Relaxed structures: SnGeO2

In SnGeO2 at 1 GPa, every Ge atom was replaced by Mg, Zn, Cd or Pb. Each began in the structure of SnGeO2, and the atoms and the lattice relaxed at 1 GPa within its symmetry.

SnMgO2 (Cmc21), at 1 GPa, relaxed in rev-vdW-DF2 (VASP):
{"group": "Cmc2_1", "cell": {"a": 4.481, "b": 4.479, "c": 10.815}, "sites": [["Mg", "4a", 0, 0.2504, 0.0063], ["O", "4a", 0, 0.2499, 0.5299], ["O", "4a", 0, 0.2502, 0.1895], ["Sn", "4a", 0, 0.2499, 0.7328]]}

SnZnO2 (Cmc21), at 1 GPa, relaxed in rev-vdW-DF2 (VASP):
{"group": "Cmc2_1", "cell": {"a": 4.417, "b": 4.984, "c": 9.886}, "sites": [["O", "4a", 0, 0.2275, 0.5314], ["O", "4a", 0, 0.281, 0.1948], ["Sn", "4a", 0, 0.3015, 0.7374], ["Zn", "4a", 0, 0.1705, 0.9949]]}

SnCdO2 (Cmc21), at 1 GPa, relaxed in rev-vdW-DF2 (VASP):
{"group": "Cmc2_1", "cell": {"a": 4.578, "b": 4.915, "c": 10.722}, "sites": [["Cd", "4a", 0, 0.2048, 0.986], ["O", "4a", 0, 0.2601, 0.2017], ["O", "4a", 0, 0.2605, 0.5402], ["Sn", "4a", 0, 0.3116, 0.7306]]}

SnPbO2 (Cmc21), at 1 GPa, relaxed in rev-vdW-DF2 (VASP):
{"group": "Cmc2_1", "cell": {"a": 4.778, "b": 5.091, "c": 11.644}, "sites": [["O", "4a", 0, 0.0971, 0.1872], ["O", "4a", 0, 0.4208, 0.5506], ["Pb", "4a", 0, 0.0285, 0.9913], ["Sn", "4a", 0, 0.4888, 0.7293]]}
